Relaxed structures: Co3PdSi4

Biaxial strain was applied to Co3PdSi4 in the (10-10) plane. Positive strain is tensile. Indices refer to the conventional cell of the ordered crystal (R3). On the cubic axes of the simpler crystal in which Co and Pd aren't told apart, (10-10) is of the type {211}. The atoms and the rest of the lattice relaxed, so that the only stress is the imposed one.

Co3PdSi4 (R3), -2% biaxial strain in the (10-10) plane, relaxed in PBEsol (VASP):
8
Lattice="0.0025 -2.5802 3.729 -3.1001 -2.5683 -1.8583 3.0975 -2.5682 -1.8539" pbc="T T T"
Co -0.641 -4.246 -2.215
Si 1.544 -3.39 -1.698
Si -2.195 -3.401 -0.553
Si 0 -5.164 0.011
Pd 0.005 -2.741 0.016
Co 2.18 -4.257 0.556
Co -1.532 -4.262 1.704
Si 0.637 -3.407 2.248

Co3PdSi4 (R3), -1% biaxial strain in the (10-10) plane, relaxed in PBEsol (VASP):
8
Lattice="0.0006 -2.6025 3.6885 -3.1307 -2.5965 -1.8406 3.1301 -2.5965 -1.8395" pbc="T T T"
Co -0.646 -4.294 -2.205
Si 1.567 -3.431 -1.681
Si -2.215 -3.435 -0.548
Si 0 -5.213 0.005
Pd 0.003 -2.771 0.008
Co 2.203 -4.299 0.544
Co -1.553 -4.302 1.683
Si 0.641 -3.438 2.228

Co3PdSi4 (R3), +1% biaxial strain in the (10-10) plane, relaxed in PBEsol (VASP):
8
Lattice="0.0004 -2.6469 3.6164 -3.1939 -2.6531 -1.813 3.1935 -2.6531 -1.8123" pbc="T T T"
Co -0.662 -4.39 -2.185
Si 1.612 -3.506 -1.65
Si -2.257 -3.503 -0.542
Si -0.001 -5.315 -0.005
Pd -0.003 -2.832 -0.008
Co 2.252 -4.383 0.52
Co -1.596 -4.381 1.644
Si 0.654 -3.501 2.19

Co3PdSi4 (R3), +2% biaxial strain in the (10-10) plane, relaxed in PBEsol (VASP):
8
Lattice="0.0016 -2.6689 3.5831 -3.2261 -2.6814 -1.8021 3.2245 -2.6814 -1.7993" pbc="T T T"
Co -0.672 -4.438 -2.176
Si 1.636 -3.542 -1.636
Si -2.278 -3.536 -0.541
Si -0.003 -5.367 -0.009
Pd -0.007 -2.864 -0.017
Co 2.278 -4.424 0.508
Co -1.617 -4.422 1.626
Si 0.663 -3.533 2.171

Co3PdSi4 (R3), +2% biaxial strain in the (10-10) plane, other dimensions held, relaxed in PBEsol (VASP):
8
Lattice="0 -2.6773 3.6512 -3.2253 -2.6773 -1.8256 3.2253 -2.6773 -1.8256" pbc="T T T"
Co -0.679 -4.427 -2.207
Si 1.633 -3.536 -1.657
Si -2.277 -3.534 -0.545
Si -0.002 -5.373 0.002
Pd -0.003 -2.873 -0.006
Co 2.287 -4.424 0.524
Co -1.614 -4.423 1.676
Si 0.656 -3.537 2.213
